SrCaMg2Zn2Ge4 (C222)

This crystal was modelled from SrMgZnGe2 (I-4m2) by replacing 50% of the Sr by Ca in an ordered pattern.

PBEsol: plane-wave DFT (VASP), gave the structure
HSE06: hybrid DFT (VASP), at the PBEsol geometry
PET-OMAD-S: machine-learned potential, relaxed for itself
r2SCAN: meta-GGA DFT (VASP), at the PBEsol geometry

Computing times, on virtual CPUs of a shared AMD EPYC server
Method | k-points | One run
PBEsol (VASP) | 5×6×6 | 3.6 min on 2 CPUs
r2SCAN (VASP) | 5×6×6 | 5.2 min on 6 CPUs
OFR2 (VASP) | 5×6×6 | 41 min on 6 CPUs
HSE06 (VASP) | 6×6×6 | 69 min on 16 CPUs
PET-OMAD-S | n/a | under 1 s on 1 CPU
One run is the wall time to compute the 10-atom cell from scratch, at fixed geometry with those k-points, plus any analysis of its bands, orbitals and charges, which differs between methods. HSE06 (VASP) takes its exact exchange from every second k-point along each axis.

HSE06 tends to make a metal's bands too wide and its moments too large, so a GGA is often nearer to measurement. The density of states is a broadened average over interpolated bands, and can be 20% or more from the value at the Fermi level itself.

Orthorhombic, C222 (No. 21), with a = 6.082 Å, b = 11.190 Å, c = 6.106 Å
Mg 4k (1/4, 1/4, 0.248)
Zn 4k (1/4, 3/4, 0.249)
Ge 4g (0, 0.3875, 0), 4h (0, 0.1127, 1/2)
Ca 2a (0, 0, 0)
Sr 2c (0, 1/2, 1/2)

Property | Method and value
Formation energy (eV/atom) | PBEsol gives −0.411, PET-OMAD-S gives −0.414
Volume per atom (Å³) | PBEsol gives 20.78, PET-OMAD-S gives 20.66
Bulk modulus (GPa) | PET-OMAD-S gives 54
Density of states within 0.4 eV of E_F (states/eV per atom) | PBEsol gives 0.34, HSE06 gives 0.24, r2SCAN gives 0.29

It has no band gap in PBEsol. It has none in HSE06 either.

At 0 K, PET-OMAD-S finds no imaginary vibration in a supercell of 80 atoms.